Relaxed structures: Mg8ScPt6

One point defect at a time was put into Mg8ScPt6: Mg vacancy (11-fold site); Pt vacancy; C interstitial. The perfect cell has 30 atoms. Its lattice was held, and the atoms relaxed.

Mg8ScPt6 (R-3), relaxed in PBEsol:
{"group": "R-3", "cell": {"a": 7.683, "c": 16.254}, "sites": [["Mg", "6c", 0, 0, 0.3335], ["Mg", "18f", 0.0014, 0.3308, 0.2155], ["Pt", "18f", 0.0001, 0.6657, 0.2832], ["Sc", "3a", 0, 0, 0]]}

A neutral Mg vacancy (11-fold site) in Mg8ScPt6 (R-3), 30-atom cell, relaxed in r2SCAN:
29
Lattice="-7.6998 0 0 -3.8499 6.6683 0 3.8499 2.2228 -10.8749" pbc="T T T"
Pt -1.292 6.679 -10.061
Pt -1.29 2.221 -10.036
Pt -5.127 4.448 -10.046
Mg 1.286 2.252 -8.969
Mg -6.418 6.628 -8.952
Mg -2.554 4.454 -8.949
Mg -1.279 6.685 -7.407
Mg -1.302 2.2 -7.348
Mg -5.103 4.429 -7.337
Pt 1.29 2.201 -6.263
Pt -2.557 4.451 -6.24
Pt -6.423 6.663 -6.249
Mg -3.827 2.258 -5.41
Sc -7.667 4.39 -5.422
Mg -3.89 6.664 -5.432
Pt -8.977 6.672 -4.786
Pt -1.284 2.217 -4.58
Pt -5.126 4.437 -4.574
Mg -6.326 2.017 -3.427
Mg -2.481 4.662 -3.415
Mg -6.584 6.686 -3.442
Mg -1.289 2.271 -1.937
Mg -5.168 4.423 -1.939
Pt -6.48 2.331 -0.774
Pt -2.637 4.344 -0.775
Pt -6.308 6.681 -0.8
Mg -3.902 2.152 -0.097
Mg -7.752 4.527 -0.089
Sc -11.465 6.673 -0.134

A neutral Mg vacancy (11-fold site) in Mg8ScPt6 (R-3), 30-atom cell, relaxed in PBEsol:
29
Lattice="-7.6829 0 0 -3.8415 6.6536 0 3.8415 2.2179 -10.8362" pbc="T T T"
Pt -1.292 2.216 -10.041
Pt -5.114 4.437 -10.031
Pt -1.288 6.665 -10.048
Mg 1.278 2.247 -8.927
Mg -2.55 4.441 -8.908
Mg -6.4 6.618 -8.911
Mg -1.276 6.67 -7.394
Mg -1.298 2.198 -7.335
Mg -5.095 4.419 -7.317
Pt 1.284 2.198 -6.217
Pt -2.547 4.442 -6.194
Pt -6.412 6.646 -6.203
Mg -3.819 2.253 -5.393
Sc -7.651 4.382 -5.405
Mg -3.882 6.649 -5.412
Pt -8.957 6.655 -4.786
Pt -1.279 2.217 -4.585
Pt -5.12 4.428 -4.577
Mg -6.307 2.004 -3.405
Mg -2.464 4.664 -3.391
Mg -6.59 6.667 -3.416
Mg -1.285 2.261 -1.938
Mg -5.152 4.415 -1.941
Pt -6.459 2.31 -0.754
Pt -2.625 4.349 -0.753
Pt -6.3 6.665 -0.776
Mg -3.887 2.153 -0.097
Mg -7.729 4.51 -0.096
Sc -11.45 6.657 -0.124

A neutral Pt vacancy in Mg8ScPt6 (R-3), 30-atom cell, relaxed in r2SCAN:
29
Lattice="-7.6998 0 0 -3.8499 6.6683 0 3.8499 2.2228 -10.8749" pbc="T T T"
Sc 3.791 2.218 -10.81
Mg -3.814 6.736 -10.841
Pt -5.121 4.455 -10.067
Pt -1.278 6.651 -10.066
Pt -1.35 2.21 -10.047
Mg 1.23 2.239 -8.994
Mg -2.542 4.46 -8.951
Mg -6.428 6.623 -8.954
Mg -1.307 2.214 -7.346
Mg -5.118 4.399 -7.349
Mg -1.291 6.729 -7.345
Pt 1.269 2.226 -6.28
Pt -2.566 4.458 -6.286
Pt -6.41 6.665 -6.299
Mg -3.838 6.67 -5.454
Mg -3.854 2.238 -5.434
Sc -0.007 4.453 -5.447
Pt -1.294 2.217 -4.576
Pt -5.144 4.465 -4.567
Pt -8.947 6.679 -4.558
Mg -6.378 6.691 -3.579
Mg -6.415 2.191 -3.549
Mg -2.587 4.469 -3.549
Mg -1.158 2.443 -1.931
Mg -5.047 4.244 -1.923
Mg -9.139 6.646 -1.909
Pt -6.408 2.213 -0.816
Pt -2.575 4.434 -0.815
Mg -3.806 2.13 -0.001

A neutral Pt vacancy in Mg8ScPt6 (R-3), 30-atom cell, relaxed in PBEsol:
29
Lattice="-7.6829 0 0 -3.8415 6.6536 0 3.8415 2.2179 -10.8362" pbc="T T T"
Sc 3.771 2.214 -10.784
Mg -3.794 6.739 -10.825
Pt -1.367 2.206 -10.024
Pt -5.097 4.457 -10.043
Pt -1.261 6.626 -10.042
Mg 1.232 2.233 -8.967
Mg -2.539 4.449 -8.909
Mg -6.412 6.614 -8.908
Mg -1.301 2.21 -7.327
Mg -5.111 4.391 -7.329
Mg -1.288 6.711 -7.325
Pt 1.263 2.225 -6.243
Pt -2.557 4.448 -6.24
Pt -6.398 6.648 -6.244
Mg -3.847 2.232 -5.415
Sc -0.007 4.441 -5.422
Mg -3.829 6.656 -5.427
Pt -1.29 2.214 -4.581
Pt -5.137 4.455 -4.574
Pt -8.928 6.659 -4.565
Mg -6.4 2.189 -3.529
Mg -2.58 4.456 -3.526
Mg -6.368 6.675 -3.531
Mg -1.161 2.425 -1.93
Mg -5.04 4.247 -1.923
Mg -9.119 6.633 -1.911
Pt -6.395 2.206 -0.793
Pt -2.57 4.426 -0.791
Mg -3.788 2.11 -0.017

A neutral C interstitial in Mg8ScPt6 (R-3), 30-atom cell, relaxed in r2SCAN:
31
Lattice="-7.6998 0 0 -3.8499 6.6683 0 3.8499 2.2228 -10.8749" pbc="T T T"
Mg -0.057 4.486 -10.772
Mg -3.905 6.631 -10.758
Pt -1.364 2.214 -9.979
Pt -5.185 4.458 -9.975
Pt -1.349 6.663 -9.973
Mg 1.228 2.244 -8.904
Mg -2.603 4.435 -8.923
Mg -6.496 6.662 -8.924
Mg -1.35 2.2 -7.322
Mg -5.149 4.438 -7.329
Mg -1.344 6.692 -7.316
Pt 1.239 2.209 -6.243
Pt -2.608 4.457 -6.244
Pt -6.441 6.659 -6.249
Mg -3.876 2.21 -5.433
Sc -0.036 4.445 -5.447
Mg -3.882 6.667 -5.384
Pt -1.296 2.254 -4.611
Pt -5.148 4.414 -4.627
Pt -9.008 6.667 -4.58
Mg -6.453 6.678 -3.555
Mg -6.397 2.231 -3.502
Mg -2.589 4.424 -3.5
Mg -1.214 2.249 -1.904
Mg -5.108 4.455 -1.901
Mg -9.09 6.645 -1.903
C -5.151 6.69 -1.815
Pt -6.387 2.277 -0.8
Pt -2.552 4.386 -0.793
Pt -6.742 6.674 -0.687
Sc -3.897 6.671 -0.027

A neutral C interstitial in Mg8ScPt6 (R-3), 30-atom cell, relaxed in PBEsol:
31
Lattice="-7.6829 0 0 -3.8415 6.6536 0 3.8415 2.2179 -10.8362" pbc="T T T"
Mg -0.05 4.469 -10.73
Mg -3.89 6.623 -10.722
Pt -1.344 2.21 -9.975
Pt -5.165 4.444 -9.961
Pt -1.339 6.652 -9.96
Mg 1.232 2.239 -8.868
Mg -2.595 4.421 -8.88
Mg -6.477 6.652 -8.884
Mg -1.342 2.195 -7.306
Mg -5.144 4.432 -7.309
Mg -1.347 6.674 -7.298
Pt 1.229 2.206 -6.198
Pt -2.605 4.448 -6.198
Pt -6.436 6.642 -6.209
Mg -3.875 2.207 -5.418
Sc -0.044 4.435 -5.429
Mg -3.885 6.653 -5.346
Pt -1.305 2.253 -4.608
Pt -5.154 4.403 -4.621
Pt -8.994 6.651 -4.582
Mg -6.403 2.22 -3.476
Mg -2.595 4.424 -3.475
Mg -6.456 6.662 -3.533
Mg -1.229 2.253 -1.897
Mg -5.109 4.431 -1.895
Mg -9.062 6.634 -1.898
C -5.085 6.672 -1.842
Pt -6.381 2.262 -0.771
Pt -2.553 4.386 -0.767
Pt -6.675 6.66 -0.696
Sc -3.882 6.655 -0.023
